Monoclinic Hf2Zr2TiWN6 from first principles

This crystal was built from HfZrTiN3 (Imm2; itself made from TiN by substitution) by replacing 50% of the Ti by W in an ordered pattern.

How was it computed?
VASP relaxed the cell in PBE, with PBE PAW potentials (N, Ti_sv, Zr_sv, Hf_pv, W_sv), a 520 eV cutoff, Gaussian smearing of 0.1 eV. A copy was also relaxed with the machine-learned potential SevenNet-0.

Computing times, on virtual CPUs of a shared server
Method | k-points | One run
PBE (VASP) | 7×7×6 | 3.2 min on 4 CPUs
LAK (VASP) | 7×7×6 | 4.5 min on 6 CPUs
SevenNet-0 | n/a | under 1 s on 1 CPU
One run is the wall time to compute the 12-atom cell from scratch, at fixed geometry with those k-points, plus any analysis of its bands, orbitals and charges, which differs between methods.

The density of states is a broadened average over interpolated bands, and can be 20% or more from the value at the Fermi level itself.

Where are the atoms?
The crystal is monoclinic (C2). Its primitive cell in extended XYZ format, in Å:
12
Lattice="-1.5906 -2.2375 -4.7576 1.5906 2.2375 -4.7576 3.1735 -4.4697 0" pbc="T T T"
N 1.586 -4.467 -4.809
N 1.587 -0.003 -4.809
N 3.167 -2.256 -6.269
N 0.006 -2.213 -6.269
N 3.229 -2.234 -3.192
N -0.055 -2.236 -3.192
W 1.587 -2.235 -1.686
Ti 0 0 -6.376
Zr 0 0 -3.107
Zr 1.587 -2.235 -7.863
Hf 0 0 -0.023
Hf 1.587 -2.235 -4.738

What is known of its stability?
At 0 K, SevenNet-0 finds almost no stiffness against one strain. Its PBE energy of mixing from HfZrTiN3 and HfZrWN3 in the Imm2 structure is −10 meV/atom.

What does the calculation predict?
Formation energy (eV/atom): PBE gives −1.442, SevenNet-0 gives −1.426
Volume per atom (Å³): PBE gives 11.27, SevenNet-0 gives 11.27
Density of states within 0.4 eV of E_F (states/eV per atom): PBE gives 0.38

It has no band gap in PBE. Local-orbital vdW-DF-cx in the program SIESTA disagrees on the formation energy, giving −1.869 eV/atom.